Relaxed structures: CdS

In CdS, one Cd atom in 27 was replaced by Cr, Se or Ru. All runs used one cell of 54 atoms, in which the atoms and the lattice relaxed.

Cr substituting for Cd in CdS (Fm-3m), 1 in 27, spin-polarized, relaxed in r2SCAN:
{"group": "Fm-3m", "cell": {"a": 16.326}, "sites": [["Cd", "24e", 0, 0, 0.334], ["Cd", "32f", 0.167, 0.167, 0.333], ["Cd", "48h", 0, 0.1665, 0.1665], ["Cr", "4a", 0, 0, 0], ["S", "4b", 0, 0, 0.5], ["S", "24e", 0, 0, 0.1552], ["S", "32f", 0.1665, 0.1665, 0.1665], ["S", "48i", 0, 0.1662, 0.3338]]}

Cr substituting for Cd in CdS (Fm-3m), 1 in 27, spin-polarized, relaxed in PBEsol:
{"group": "Fm-3m", "cell": {"a": 16.166}, "sites": [["Cd", "24e", 0, 0, 0.3344], ["Cd", "32f", 0.1671, 0.1671, 0.3329], ["Cd", "48h", 0, 0.1665, 0.1665], ["Cr", "4a", 0, 0, 0], ["S", "4b", 0, 0, 0.5], ["S", "24e", 0, 0, 0.1526], ["S", "32f", 0.1664, 0.1664, 0.1664], ["S", "48i", 0, 0.1661, 0.3339]]}

Cr substituting for Cd in CdS (Fm-3m), 1 in 27, spin-polarized, relaxed in r2SCAN+rVV10:
{"group": "Fm-3m", "cell": {"a": 16.248}, "sites": [["Cd", "24e", 0, 0, 0.3338], ["Cd", "32f", 0.167, 0.167, 0.333], ["Cd", "48h", 0, 0.1666, 0.1666], ["Cr", "4a", 0, 0, 0], ["S", "4b", 0, 0, 0.5], ["S", "24e", 0, 0, 0.1554], ["S", "32f", 0.1665, 0.1665, 0.1665], ["S", "48i", 0, 0.1662, 0.3338]]}

Se substituting for Cd in CdS (Fm-3m), 1 in 27, relaxed in r2SCAN:
{"group": "Imm2", "cell": {"a": 11.544, "b": 16.573, "c": 11.564}, "sites": [["Cd", "2b", 0, 0.5, 0.3408], ["Cd", "2b", 0, 0.5, 0.67], ["Cd", "4c", 0.1626, 0, 0.8391], ["Cd", "4c", 0.1656, 0, 0.4973], ["Cd", "4c", 0.1711, 0, 0.1725], ["Cd", "4d", 0, 0.1579, 0.9996], ["Cd", "4d", 0, 0.1665, 0.6662], ["Cd", "4d", 0, 0.1669, 0.3326], ["Cd", "8e", 0.1631, 0.3358, 0.8357], ["Cd", "8e", 0.1637, 0.3296, 0.1629], ["Cd", "8e", 0.167, 0.333, 0.4993], ["S", "2a", 0, 0, 0.0108], ["S", "2a", 0, 0, 0.3343], ["S", "2a", 0, 0, 0.6599], ["S", "4c", 0.1483, 0.5, 0.1501], ["S", "4c", 0.1633, 0.5, 0.5024], ["S", "4c", 0.1665, 0.5, 0.833], ["S", "4d", 0, 0.3079, 0.9943], ["S", "4d", 0, 0.3296, 0.6668], ["S", "4d", 0, 0.3347, 0.3315], ["S", "8e", 0.1681, 0.1676, 0.4981], ["S", "8e", 0.1726, 0.1656, 0.1723], ["S", "8e", 0.1729, 0.1546, 0.8267], ["Se", "2b", 0, 0.5, 0.0168]]}

Se substituting for Cd in CdS (Fm-3m), 1 in 27, relaxed in PBEsol:
{"group": "Imm2", "cell": {"a": 11.43, "b": 16.337, "c": 11.436}, "sites": [["Cd", "2b", 0, 0.5, 0.3372], ["Cd", "2b", 0, 0.5, 0.6682], ["Cd", "4c", 0.1637, 0, 0.8375], ["Cd", "4c", 0.1657, 0, 0.4991], ["Cd", "4c", 0.1705, 0, 0.1715], ["Cd", "4d", 0, 0.1591, 0.9998], ["Cd", "4d", 0, 0.1667, 0.6661], ["Cd", "4d", 0, 0.167, 0.3328], ["Cd", "8e", 0.1641, 0.3337, 0.8351], ["Cd", "8e", 0.1642, 0.3307, 0.1635], ["Cd", "8e", 0.1667, 0.3331, 0.4995], ["S", "2a", 0, 0, 0.0078], ["S", "2a", 0, 0, 0.3344], ["S", "2a", 0, 0, 0.6621], ["S", "4c", 0.15, 0.5, 0.15], ["S", "4c", 0.1613, 0.5, 0.8384], ["S", "4c", 0.164, 0.5, 0.5019], ["S", "4d", 0, 0.3114, 0.9963], ["S", "4d", 0, 0.3308, 0.6671], ["S", "4d", 0, 0.3344, 0.3316], ["S", "8e", 0.1678, 0.1674, 0.4986], ["S", "8e", 0.172, 0.164, 0.1718], ["S", "8e", 0.1724, 0.157, 0.8273], ["Se", "2b", 0, 0.5, 0.0061]]}

Se substituting for Cd in CdS (Fm-3m), 1 in 27, relaxed in r2SCAN+rVV10:
{"group": "Imm2", "cell": {"a": 11.491, "b": 16.472, "c": 11.502}, "sites": [["Cd", "2b", 0, 0.5, 0.3394], ["Cd", "2b", 0, 0.5, 0.6696], ["Cd", "4c", 0.1635, 0, 0.8377], ["Cd", "4c", 0.1658, 0, 0.498], ["Cd", "4c", 0.1713, 0, 0.1725], ["Cd", "4d", 0, 0.1576, 0.9998], ["Cd", "4d", 0, 0.1668, 0.6663], ["Cd", "4d", 0, 0.1669, 0.3324], ["Cd", "8e", 0.1631, 0.3346, 0.8358], ["Cd", "8e", 0.1635, 0.3301, 0.1627], ["Cd", "8e", 0.1671, 0.3329, 0.4993], ["S", "2a", 0, 0, 0.0088], ["S", "2a", 0, 0, 0.3343], ["S", "2a", 0, 0, 0.6619], ["S", "4c", 0.1494, 0.5, 0.151], ["S", "4c", 0.1641, 0.5, 0.5014], ["S", "4c", 0.1645, 0.5, 0.8353], ["S", "4d", 0, 0.3082, 0.9955], ["S", "4d", 0, 0.3308, 0.6664], ["S", "4d", 0, 0.3342, 0.3318], ["S", "8e", 0.1677, 0.1672, 0.4985], ["S", "8e", 0.1725, 0.1647, 0.172], ["S", "8e", 0.1728, 0.1566, 0.8266], ["Se", "2b", 0, 0.5, 0.0137]]}

Ru substituting for Cd in CdS (Fm-3m), 1 in 27, spin-polarized, relaxed in r2SCAN:
{"group": "Fm-3m", "cell": {"a": 16.312}, "sites": [["Cd", "24e", 0, 0, 0.3344], ["Cd", "32f", 0.1671, 0.1671, 0.3329], ["Cd", "48h", 0, 0.1658, 0.1658], ["Ru", "4a", 0, 0, 0], ["S", "4b", 0, 0, 0.5], ["S", "24e", 0, 0, 0.151], ["S", "32f", 0.1667, 0.1667, 0.1667], ["S", "48i", 0, 0.1661, 0.3339]]}

Ru substituting for Cd in CdS (Fm-3m), 1 in 27, spin-polarized, relaxed in PBEsol:
{"group": "Fm-3m", "cell": {"a": 16.15}, "sites": [["Cd", "24e", 0, 0, 0.3346], ["Cd", "32f", 0.1671, 0.1671, 0.3329], ["Cd", "48h", 0, 0.1661, 0.1661], ["Ru", "4a", 0, 0, 0], ["S", "4b", 0, 0, 0.5], ["S", "24e", 0, 0, 0.1493], ["S", "32f", 0.1667, 0.1667, 0.1667], ["S", "48i", 0, 0.166, 0.334]]}

Ru substituting for Cd in CdS (Fm-3m), 1 in 27, spin-polarized, relaxed in r2SCAN+rVV10:
{"group": "Fm-3m", "cell": {"a": 16.234}, "sites": [["Cd", "24e", 0, 0, 0.3339], ["Cd", "32f", 0.1671, 0.1671, 0.3329], ["Cd", "48h", 0, 0.1659, 0.1659], ["Ru", "4a", 0, 0, 0], ["S", "4b", 0, 0, 0.5], ["S", "24e", 0, 0, 0.1515], ["S", "32f", 0.1668, 0.1668, 0.1668], ["S", "48i", 0, 0.1661, 0.3339]]}
